Relaxed structures: CsOs2O6

Hydrostatic pressure was applied to CsOs2O6. The atoms and the lattice relaxed at each pressure.

CsOs2O6 (Fd-3m), relaxed in r2SCAN (our DFT code):
{"group": "Fd-3m", "origin": 2, "cell": {"a": 10.151}, "sites": [["Cs", "8a", 0.125, 0.125, 0.125], ["O", "48f", 0.0636, 0.375, 0.875], ["Os", "16d", 0, 0, 0.5]]}

CsOs2O6 (Fd-3m), relaxed in PBEsol (our DFT code):
{"group": "Fd-3m", "origin": 2, "cell": {"a": 10.135}, "sites": [["Cs", "8b", 0.125, 0.125, 0.625], ["O", "48f", 0.0639, 0.375, 0.375], ["Os", "16c", 0, 0, 0]]}

CsOs2O6 (Fd-3m), relaxed in r2SCAN+D3(BJ)+SOC (our DFT code):
{"group": "Fd-3m", "origin": 2, "cell": {"a": 10.134}, "sites": [["Cs", "8a", 0.125, 0.125, 0.125], ["O", "48f", 0.0641, 0.375, 0.875], ["Os", "16d", 0, 0, 0.5]]}

CsOs2O6 (Fd-3m), relaxed in rev-vdW-DF2 (CP2K):
{"group": "Fd-3m", "origin": 2, "cell": {"a": 10.173}, "sites": [["Cs", "8a", 0.125, 0.125, 0.125], ["O", "48f", 0.0643, 0.375, 0.875], ["Os", "16d", 0, 0, 0.5]]}

CsOs2O6 (Fd-3m), at 3 GPa, relaxed in r2SCAN (our DFT code):
{"group": "Fd-3m", "origin": 2, "cell": {"a": 10.086}, "sites": [["Cs", "8a", 0.125, 0.125, 0.125], ["O", "48f", 0.0647, 0.375, 0.875], ["Os", "16d", 0, 0, 0.5]]}

CsOs2O6 (Fd-3m), at 3 GPa, relaxed in PBEsol (our DFT code):
{"group": "Fd-3m", "origin": 2, "cell": {"a": 10.067}, "sites": [["Cs", "8b", 0.125, 0.125, 0.625], ["O", "48f", 0.0651, 0.375, 0.375], ["Os", "16c", 0, 0, 0]]}

CsOs2O6 (Fd-3m), at 3 GPa, relaxed in r2SCAN+D3(BJ)+SOC (our DFT code):
{"group": "Fd-3m", "origin": 2, "cell": {"a": 10.069}, "sites": [["Cs", "8a", 0.125, 0.125, 0.125], ["O", "48f", 0.0653, 0.375, 0.875], ["Os", "16d", 0, 0, 0.5]]}

CsOs2O6 (Fd-3m), at 6 GPa, relaxed in r2SCAN (our DFT code):
{"group": "Fd-3m", "origin": 2, "cell": {"a": 10.025}, "sites": [["Cs", "8a", 0.125, 0.125, 0.125], ["O", "48f", 0.0658, 0.375, 0.875], ["Os", "16d", 0, 0, 0.5]]}

CsOs2O6 (Fd-3m), at 6 GPa, relaxed in PBEsol (our DFT code):
{"group": "Fd-3m", "origin": 2, "cell": {"a": 10.005}, "sites": [["Cs", "8b", 0.125, 0.125, 0.625], ["O", "48f", 0.0662, 0.375, 0.375], ["Os", "16c", 0, 0, 0]]}

CsOs2O6 (Fd-3m), at 6 GPa, relaxed in r2SCAN+D3(BJ)+SOC (our DFT code):
{"group": "Fd-3m", "origin": 2, "cell": {"a": 10.008}, "sites": [["Cs", "8a", 0.125, 0.125, 0.125], ["O", "48f", 0.0664, 0.375, 0.875], ["Os", "16d", 0, 0, 0.5]]}

CsOs2O6 (Fd-3m), at 9 GPa, relaxed in r2SCAN (our DFT code):
{"group": "Fd-3m", "origin": 2, "cell": {"a": 9.969}, "sites": [["Cs", "8a", 0.125, 0.125, 0.125], ["O", "48f", 0.0668, 0.375, 0.875], ["Os", "16d", 0, 0, 0.5]]}

CsOs2O6 (Fd-3m), at 9 GPa, relaxed in PBEsol (our DFT code):
{"group": "Fd-3m", "origin": 2, "cell": {"a": 9.946}, "sites": [["Cs", "8b", 0.125, 0.125, 0.625], ["O", "48f", 0.0673, 0.375, 0.375], ["Os", "16c", 0, 0, 0]]}

CsOs2O6 (Fd-3m), at 9 GPa, relaxed in r2SCAN+D3(BJ)+SOC (our DFT code):
{"group": "Fd-3m", "origin": 2, "cell": {"a": 9.952}, "sites": [["Cs", "8a", 0.125, 0.125, 0.125], ["O", "48f", 0.0674, 0.375, 0.875], ["Os", "16d", 0, 0, 0.5]]}

CsOs2O6 (Fd-3m), at 12 GPa, relaxed in r2SCAN (our DFT code):
{"group": "Fd-3m", "origin": 2, "cell": {"a": 9.916}, "sites": [["Cs", "8a", 0.125, 0.125, 0.125], ["O", "48f", 0.0678, 0.375, 0.875], ["Os", "16d", 0, 0, 0.5]]}

CsOs2O6 (Fd-3m), at 12 GPa, relaxed in PBEsol (our DFT code):
{"group": "Fd-3m", "origin": 2, "cell": {"a": 9.891}, "sites": [["Cs", "8a", 0.125, 0.125, 0.125], ["O", "48f", 0.0684, 0.375, 0.875], ["Os", "16d", 0, 0, 0.5]]}

CsOs2O6 (Fd-3m), at 12 GPa, relaxed in r2SCAN+D3(BJ)+SOC (our DFT code):
{"group": "Fd-3m", "origin": 2, "cell": {"a": 9.899}, "sites": [["Cs", "8a", 0.125, 0.125, 0.125], ["O", "48f", 0.0685, 0.375, 0.875], ["Os", "16d", 0, 0, 0.5]]}

CsOs2O6 (Fd-3m), at 12 GPa, relaxed in rev-vdW-DF2 (CP2K):
{"group": "Fd-3m", "origin": 2, "cell": {"a": 9.929}, "sites": [["Cs", "8a", 0.125, 0.125, 0.125], ["O", "48f", 0.0685, 0.375, 0.875], ["Os", "16d", 0, 0, 0.5]]}
